Relaxed structures: LuBiTi2O6

Hydrostatic pressure was applied to LuBiTi2O6. The atoms and the lattice relaxed at each pressure.

LuBiTi2O6 (P4/mmm), at 2 GPa, relaxed in LDA:
{"group": "P4/mmm", "cell": {"a": 3.805, "c": 7.793}, "sites": [["Bi", "1c", 0.5, 0.5, 0], ["Lu", "1d", 0.5, 0.5, 0.5], ["O", "1a", 0, 0, 0], ["O", "1b", 0, 0, 0.5], ["O", "4i", 0, 0.5, 0.2937], ["Ti", "2g", 0, 0, 0.2593]]}

LuBiTi2O6 (P4/mmm), at 4 GPa, relaxed in LDA:
{"group": "P4/mmm", "cell": {"a": 3.794, "c": 7.768}, "sites": [["Bi", "1c", 0.5, 0.5, 0], ["Lu", "1d", 0.5, 0.5, 0.5], ["O", "1a", 0, 0, 0], ["O", "1b", 0, 0, 0.5], ["O", "4i", 0, 0.5, 0.2935], ["Ti", "2g", 0, 0, 0.2587]]}

LuBiTi2O6 (P4/mmm), at 6 GPa, relaxed in LDA:
{"group": "P4/mmm", "cell": {"a": 3.782, "c": 7.744}, "sites": [["Bi", "1c", 0.5, 0.5, 0], ["Lu", "1d", 0.5, 0.5, 0.5], ["O", "1a", 0, 0, 0], ["O", "1b", 0, 0, 0.5], ["O", "4i", 0, 0.5, 0.2933], ["Ti", "2g", 0, 0, 0.2583]]}
